Relaxed structures: Y2O3

Films of Y2O3 with (0001) faces were cut to different thicknesses. Each has the bulk's composition, and bare surfaces. The in-plane lattice was held at the bulk's, and all atoms relaxed.

The (0001) surface of Y2O3 (R-3c), 5.0 Å film, relaxed in PBE (Quantum ESPRESSO):
10
Lattice="5.8055 0 0 -2.9027 5.0277 0 0 0 17.2259" pbc="T T F"
Y 2.903 1.676 6.743
O -0.935 1.676 7.389
O 1.919 3.38 7.389
O -0.984 4.999 7.389
Y 0 0 8.613
Y 0 3.352 8.613
O 0.935 1.676 9.837
O -1.919 3.38 9.837
O 0.984 4.999 9.837
Y 2.903 1.676 10.483

The (0001) surface of Y2O3 (R-3c), 5.0 Å film, relaxed in LDA (CP2K):
10
Lattice="5.7072 0 0 -2.8536 4.9426 0 0 0 17.2259" pbc="T T F"
Y 2.854 1.648 6.785
O -0.915 1.648 7.423
O 1.884 3.326 7.423
O -0.969 4.911 7.423
Y 0 0 8.613
Y 0 3.295 8.613
O 0.915 1.648 9.803
O -1.884 3.326 9.803
O 0.969 4.911 9.803
Y 2.854 1.648 10.441

The (0001) surface of Y2O3 (R-3c), 7.5 Å film, relaxed in PBE (Quantum ESPRESSO):
15
Lattice="5.8055 0 0 -2.9027 5.0277 0 0 0 19.7161" pbc="T T F"
Y 2.903 1.676 6.899
O -0.879 1.591 7.339
O 1.965 3.471 7.339
O -1.086 4.994 7.339
Y 0 3.352 8.288
Y 0 0 8.747
O 0.888 1.814 9.858
O -1.776 3.352 9.858
O 0.888 4.89 9.858
Y 2.903 1.676 10.969
Y 0 3.352 11.428
O 2.023 0.085 12.377
O 4.72 1.71 12.377
O 1.965 3.233 12.377
Y 0 0 12.817

The (0001) surface of Y2O3 (R-3c), 7.5 Å film, relaxed in LDA (CP2K):
15
Lattice="5.7072 0 0 -2.8536 4.9426 0 0 0 19.7161" pbc="T T F"
Y 2.854 1.648 7.023
O -0.849 1.554 7.41
O 1.932 3.431 7.41
O -1.083 4.9 7.41
Y 0 3.295 8.322
Y 0 0 8.783
O 0.871 1.786 9.858
O -1.742 3.295 9.858
O 0.871 4.804 9.858
Y 2.854 1.648 10.933
Y 0 3.295 11.394
O 2.005 0.093 12.306
O 4.624 1.69 12.306
O 1.932 3.159 12.306
Y 0 0 12.693

The (0001) surface of Y2O3 (R-3c), 10.0 Å film, relaxed in PBE (Quantum ESPRESSO):
20
Lattice="5.8055 0 0 -2.9027 5.0277 0 0 0 22.2062" pbc="T T F"
Y 2.903 1.676 6.755
O 1.824 0.002 7.315
O 4.892 1.579 7.315
O 1.992 3.447 7.315
Y 0 3.352 8.255
Y 0 0 8.755
O 0.867 1.847 9.813
O -1.736 3.354 9.813
O 0.87 4.855 9.813
Y 2.903 1.676 10.736
Y 0 3.352 11.47
O 2.033 0.173 12.394
O 4.639 1.674 12.394
O 2.036 3.181 12.394
Y 0 0 13.451
Y 2.903 1.676 13.951
O 0.911 1.58 14.891
O -1.989 3.449 14.891
O 1.079 5.026 14.891
Y 0 3.352 15.451

The (0001) surface of Y2O3 (R-3c), 10.0 Å film, relaxed in LDA (CP2K):
20
Lattice="5.7072 0 0 -2.8536 4.9426 0 0 0 22.2062" pbc="T T F"
Y 2.854 1.648 6.874
O 1.78 0.009 7.438
O 4.809 1.537 7.438
O 1.971 3.396 7.438
Y 0 3.295 8.327
Y 0 0 8.855
O 0.839 1.827 9.859
O -1.691 3.302 9.859
O 0.852 4.756 9.859
Y 2.854 1.648 10.733
Y 0 3.295 11.473
O 2.002 0.186 12.347
O 4.545 1.64 12.347
O 2.014 3.116 12.347
Y 0 0 13.351
Y 2.854 1.648 13.879
O 0.883 1.546 14.769
O -1.956 3.405 14.769
O 1.073 4.934 14.769
Y 0 3.295 15.332
